Relaxed structures: SnO2

In SnO2, one O atom in 16 was replaced by H, N or Cl. All runs used one cell of 24 atoms, in which the atoms and the lattice relaxed.

H substituting for O in SnO2 (P42/mnm), 1 in 16, relaxed in PBE (VASP):
{"group": "Imm2", "cell": {"a": 6.863, "b": 13.09, "c": 6.89}, "sites": [["H", "2a", 0, 0, 0.694], ["O", "2a", 0, 0, 0.3167], ["O", "2b", 0, 0.5, 0.3039], ["O", "2b", 0, 0.5, 0.693], ["O", "4d", 0, 0.2506, 0.3044], ["O", "4d", 0, 0.252, 0.6933], ["O", "8e", 0.1923, 0.1236, 0.9961], ["O", "8e", 0.1954, 0.3757, 0.0032], ["Sn", "2a", 0, 0, 0.0143], ["Sn", "2b", 0, 0.5, 0.9981], ["Sn", "4d", 0, 0.129, 0.4977], ["Sn", "4d", 0, 0.2501, 0.9989], ["Sn", "4d", 0, 0.3764, 0.4972]]}

N substituting for O in SnO2 (P42/mnm), 1 in 16, spin-polarized, relaxed in PBE (VASP):
{"group": "Imm2", "cell": {"a": 6.851, "b": 13.0, "c": 6.866}, "sites": [["N", "2a", 0, 0, 0.6961], ["O", "2a", 0, 0, 0.3051], ["O", "2b", 0, 0.5, 0.3058], ["O", "2b", 0, 0.5, 0.6926], ["O", "4d", 0, 0.2504, 0.3058], ["O", "4d", 0, 0.2514, 0.6932], ["O", "8e", 0.1929, 0.3753, 0.9998], ["O", "8e", 0.1941, 0.1259, 0.0013], ["Sn", "2a", 0, 0, 0.0059], ["Sn", "2b", 0, 0.5, 0.9983], ["Sn", "4d", 0, 0.1267, 0.4982], ["Sn", "4d", 0, 0.25, 0.9987], ["Sn", "4d", 0, 0.3752, 0.4999]]}

Cl substituting for O in SnO2 (P42/mnm), 1 in 16, relaxed in PBE (VASP):
{"group": "Imm2", "cell": {"a": 6.838, "b": 13.217, "c": 7.145}, "sites": [["Cl", "2a", 0, 0, 0.2879], ["O", "2a", 0, 0, 0.6673], ["O", "2b", 0, 0.5, 0.3076], ["O", "2b", 0, 0.5, 0.6962], ["O", "4d", 0, 0.251, 0.3144], ["O", "4d", 0, 0.2617, 0.7042], ["O", "8e", 0.1913, 0.1245, 0.9831], ["O", "8e", 0.1947, 0.3734, 0.0124], ["Sn", "2a", 0, 0, 0.9464], ["Sn", "2b", 0, 0.5, 0.0033], ["Sn", "4d", 0, 0.1415, 0.5258], ["Sn", "4d", 0, 0.2498, 0.0112], ["Sn", "4d", 0, 0.3792, 0.4991]]}
